Relaxed structures: Si4Se5S

In Si4Se5S, every S atom was replaced by O or Te. Each began in the structure of Si4Se5S, and the atoms and the lattice relaxed within its symmetry.

Si4Se5S (C2/m), unstable to distortion according to a learned potential, relaxed in r2SCAN (VASP):
{"group": "C2/m", "cell": {"a": 15.882, "b": 3.533, "c": 7.479, "beta": 101.59}, "sites": [["S", "2c", 0, 0, 0.5], ["Se", "2a", 0, 0, 0], ["Se", "4i", 0.1622, 0.5, 0.8039], ["Se", "4i", 0.1728, 0.5, 0.3397], ["Si", "4i", 0.0092, 0.5, 0.7578], ["Si", "4i", 0.1675, 0, 0.5725]]}
